Crystal record: CuGeAsSe (R3m)

The starting structure is a calculated one from the Alexandria database (agm005191071).

Method
VASP relaxed the cell in r2SCAN, with PBE PAW potentials (Cu, Ge_d, As, Se), a 500 eV cutoff, Gaussian smearing of 0.1 eV. That geometry also served for the hybrid HSE06 (VASP). A copy was also relaxed with PBEsol (VASP) and the machine-learned potential MACE-MPA-0.

Computing times, on virtual CPUs of a shared Intel Xeon server
Method | k-points | One run
r2SCAN (VASP) | 12×12×12 | not given
r2SCAN (GPAW) | 12×12×12 | 6.7 min on 6 CPUs
PBEsol (VASP) | 12×12×12 | not given
OFR2 (VASP) | 12×12×12 | not given
revTPSS (VASP) | 12×12×12 | not given
HSE06 (VASP) | 10×10×10 | not given
MACE-MPA-0 | n/a | under 1 s on 1 CPU
One run is the wall time to compute the 4-atom cell from scratch, at fixed geometry with those k-points, plus any analysis of its bands, orbitals and charges, which differs between methods. HSE06 (VASP) takes its exact exchange from every second k-point along each axis.

The Fermi velocity is from interpolated bands, which at times puts it 10 to 20% too low. HSE06 tends to make a metal's bands too wide and its moments too large, so a GGA is often nearer to measurement. The density of states is a broadened average over interpolated bands, and can be 20% or more from the value at the Fermi level itself.

Structure
The crystal is trigonal (R3m). Its primitive cell in POSCAR format:
CuGeAsSe
1.0
-3.9493 0 0
1.9746 -3.4202 0
1.9746 1.1401 6.4428
Cu Ge As Se
1 1 1 1
Direct
0.0017 0.0009 0.0026
0.0202 0.5101 0.5302
0.246 0.123 0.369
0.2655 0.6328 0.8983

Properties
Property | Method and value
Formation energy (eV/atom) | r2SCAN gives −0.199, PBEsol gives −0.135, MACE-MPA-0 gives −0.186
Volume per atom (Å³) | r2SCAN gives 21.76, PBEsol gives 21.51, MACE-MPA-0 gives 22.43
Bulk modulus (GPa) | MACE-MPA-0 gives 56
Density of states at E_F (states/eV per atom) | r2SCAN gives 0.13, HSE06 gives 0.03, PBEsol gives 0.17
Mean Fermi velocity (10⁵ m/s) | PBEsol gives 4.3

It has no band gap in r2SCAN, and the states at the Fermi level are mainly Cu d and Se p. It has none in HSE06 either.

Stability
At 0 K, MACE-MPA-0 finds no imaginary vibration in a supercell of 32 atoms.